Relaxed structures from a DFT study of interstitial As in TiO2 (P42/mnm)

They can include metastable forms and reference structures, such as a clean host or a free molecule. Learned potentials proposed many of the starting structures, and made any amorphous part.

A periodic cell (AsO52Ti26, charge +1), relaxed in DD-RSH-CAM:
79
Lattice="9.1927 0 -2.9531 0 4.5963 -8.8593 4.5963 9.1927 0" pbc="T T T"
Ti 9.212 4.769 -11.691
O 8.271 10.102 -10.367
Ti 11.473 11.415 -10.395
O 10.1 12.859 -10.379
Ti 6.807 6.877 -10.336
O 9.893 8.213 -10.338
O 8.041 5.407 -10.246
O 3.387 7.829 -9.007
Ti 4.645 9.383 -8.97
Ti 4.682 4.448 -8.947
O 7.718 7.763 -8.852
O 6.02 10.634 -8.877
O 10.56 10.551 -8.89
O 12.368 12.301 -8.85
O 7.794 12.375 -8.904
Ti 9.052 4.454 -8.782
O 5.806 6.077 -8.794
Ti 9.157 9.27 -8.833
O 10.369 6.027 -8.605
O 5.545 3.64 -7.414
O 0.877 3.721 -7.364
O 3.734 5.262 -7.404
O 8.186 5.408 -7.351
As 1.376 6.556 -7.371
Ti 7.013 6.849 -7.397
Ti 3.892 7.039 -7.427
O 5.374 8.29 -7.393
O 10.075 8.341 -7.402
O 3.699 10.1 -7.4
O 8.266 10.08 -7.396
O 12.883 10.081 -7.373
Ti 6.895 11.565 -7.411
Ti 11.496 11.441 -7.339
O 3.226 3.162 -5.952
O 5.857 6.067 -5.971
O 5.997 10.633 -5.958
O 7.782 3.127 -5.91
Ti 4.673 4.445 -5.893
Ti 9.268 4.597 -5.855
O 10.591 6 -5.909
O 7.767 7.757 -5.937
Ti 9.23 9.181 -5.947
O 10.564 10.582 -5.91
O 3.348 7.793 -5.826
Ti 4.605 9.37 -5.846
O 8.256 5.447 -4.455
O 3.689 5.462 -4.483
Ti 6.782 6.964 -4.476
O 10.078 8.295 -4.464
O 8.284 10.067 -4.464
Ti 2.313 2.285 -4.435
Ti 6.954 2.254 -4.423
O 0.854 3.686 -4.436
O 5.531 3.712 -4.439
O 10.097 3.739 -4.439
Ti 2.346 6.854 -4.393
Ti 11.488 6.999 -4.417
O 5.518 8.349 -4.428
O 12.835 10.045 -4.44
O 1.413 1.412 -3.078
O 3.228 3.213 -3.074
O 5.944 1.419 -2.98
Ti 4.601 4.611 -2.992
Ti 9.094 4.663 -2.987
O 5.987 6.028 -3.008
O 10.573 5.968 -2.961
O 3.184 7.791 -2.955
O 7.768 7.784 -2.998
O 12.346 7.751 -2.951
Ti 9.151 9.249 -3.004
O 7.772 3.13 -2.949
Ti 4.65 9.186 -2.865
Ti 6.885 6.947 -1.556
O 3.753 0.86 -1.522
Ti 2.369 2.322 -1.543
O 5.514 3.784 -1.534
O 3.715 5.528 -1.533
O 5.46 8.25 -1.509
O 1.373 1.304 -0.563

A periodic cell (AsO52Ti26, net moment 1 μB), relaxed in DD-RSH-CAM:
79
Lattice="9.1927 0 -2.9531 0 4.5963 -8.8593 4.5963 9.1927 0" pbc="T T T"
Ti 9.19 4.728 -11.676
O 7.98 5.436 -10.357
Ti 6.803 6.878 -10.356
O 8.279 10.089 -10.366
Ti 11.48 11.42 -10.378
O 10.105 12.867 -10.388
O 9.892 8.183 -10.336
Ti 4.681 4.448 -8.96
O 3.386 7.818 -8.996
Ti 4.642 9.384 -8.97
O 7.729 7.751 -8.859
O 10.558 10.541 -8.896
O 6.034 10.61 -8.89
O 12.347 12.292 -8.863
O 7.819 12.352 -8.915
Ti 9.073 4.519 -8.836
O 5.803 6.078 -8.788
Ti 9.158 9.253 -8.843
O 10.405 6.033 -8.561
O 5.519 12.85 -7.465
O 5.545 3.644 -7.411
O 3.727 5.251 -7.408
As 1.39 6.534 -7.358
Ti 7.02 6.848 -7.396
Ti 3.906 7.029 -7.421
O 5.375 8.295 -7.391
O 10.091 8.338 -7.397
O 3.703 10.099 -7.4
O 8.273 10.059 -7.402
O 12.888 10.085 -7.372
Ti 11.513 11.461 -7.367
Ti 6.89 11.572 -7.417
O 8.177 5.443 -7.266
O 5.834 6.08 -5.973
Ti 9.223 9.202 -5.95
O 6 10.635 -5.95
O 7.784 3.13 -5.917
O 3.226 3.161 -5.944
Ti 4.674 4.448 -5.892
Ti 9.263 4.599 -5.913
O 10.596 6.01 -5.89
O 7.759 7.769 -5.927
O 10.559 10.588 -5.919
O 3.359 7.794 -5.823
Ti 4.618 9.368 -5.836
O 3.69 5.46 -4.473
Ti 6.797 6.955 -4.475
O 10.078 8.299 -4.456
O 12.827 10.042 -4.454
O 8.283 10.058 -4.47
Ti 6.948 2.243 -4.438
Ti 2.276 2.334 -4.426
O 0.905 3.659 -4.351
O 5.53 3.718 -4.446
O 10.099 3.74 -4.426
O 8.247 5.456 -4.437
Ti 2.357 6.883 -4.378
Ti 11.462 6.991 -4.409
O 5.521 8.349 -4.426
O 1.429 1.396 -3.053
O 5.908 1.444 -3.005
O 7.756 3.146 -2.971
O 3.243 3.198 -3.049
Ti 4.592 4.607 -2.99
Ti 9.095 4.65 -3.017
O 5.988 6.026 -3.006
O 10.573 5.968 -2.961
O 7.769 7.78 -3
Ti 9.131 9.268 -3.016
O 12.358 7.748 -2.948
O 3.193 7.794 -2.935
Ti 4.66 9.184 -2.855
Ti 6.896 6.927 -1.557
O 3.737 0.851 -1.509
Ti 2.335 2.333 -1.529
O 5.506 3.792 -1.532
O 3.708 5.525 -1.53
O 5.475 8.245 -1.514
O 1.333 1.326 -0.527

A periodic cell (AsO52Ti26, charge +3), relaxed in r2SCAN:
79
Lattice="9.1927 0 -2.9531 0 4.5963 -8.8593 4.5963 9.1927 0" pbc="T T T"
O 8.325 5.542 -10.381
O 8.36 10.11 -10.379
Ti 6.927 6.984 -10.321
O 10.141 8.279 -10.31
Ti 11.541 11.488 -10.32
O 10.146 12.903 -10.335
Ti 4.598 4.561 -8.856
Ti 9.152 4.706 -8.902
O 1.45 5.967 -8.863
O 6.041 5.997 -8.92
O 10.618 5.999 -8.855
O 7.803 7.838 -8.898
Ti 9.165 9.28 -8.909
O 10.634 10.63 -8.862
O 12.407 12.437 -8.854
O 3.209 7.79 -8.847
Ti 4.659 9.115 -8.832
O 6.024 10.551 -8.827
O 7.796 12.409 -8.847
Ti 4.691 13.715 -8.832
O 0.93 3.709 -7.362
O 5.472 3.686 -7.383
O 3.7 5.482 -7.389
O 8.358 5.512 -7.372
Ti 6.879 6.845 -7.422
Ti 2.321 6.896 -7.396
O 5.459 8.259 -7.36
O 10.154 8.328 -7.417
O 3.715 10.113 -7.405
O 12.854 10.136 -7.359
O 8.376 10.159 -7.414
Ti 6.896 11.45 -7.403
Ti 11.512 11.595 -7.399
O 7.847 7.935 -6.177
Ti 9.391 4.566 -5.964
O 6.022 5.889 -5.977
Ti 9.361 9.218 -6.02
O 5.967 10.589 -5.952
O 7.764 3.348 -5.85
Ti 4.419 4.518 -5.947
O 10.668 5.982 -5.93
O 3.235 7.793 -5.905
Ti 4.486 9.25 -5.927
O 10.591 10.654 -5.881
O 3.237 3.089 -5.845
O 0.925 3.65 -4.477
O 10.204 3.657 -4.455
O 8.323 0.934 -4.407
Ti 2.171 2.223 -4.433
Ti 6.995 2.235 -4.435
O 5.554 3.794 -4.435
Ti 6.784 5.267 -4.421
O 3.686 5.478 -4.439
O 8.569 5.507 -4.441
Ti 2.324 6.897 -4.45
Ti 11.531 6.929 -4.411
As 7.204 7.886 -4.447
O 10.118 8.296 -4.447
O 5.54 8.474 -4.432
O 8.018 9.661 -4.435
O 6.002 1.454 -2.995
O 3.244 3.091 -3.027
O 7.768 3.361 -3.038
Ti 9.424 4.529 -2.957
O 3.23 7.81 -2.958
O 12.416 7.818 -2.967
O 1.383 1.394 -2.909
Ti 4.403 4.552 -2.888
O 6.002 5.898 -2.884
O 10.661 5.998 -2.94
Ti 4.532 9.213 -2.913
Ti 9.37 9.225 -2.894
O 7.85 7.928 -2.705
O 3.797 0.943 -1.466
Ti 2.37 2.201 -1.463
O 5.466 3.674 -1.49
O 3.68 5.473 -1.459
Ti 6.912 6.859 -1.455
O 5.475 8.266 -1.489
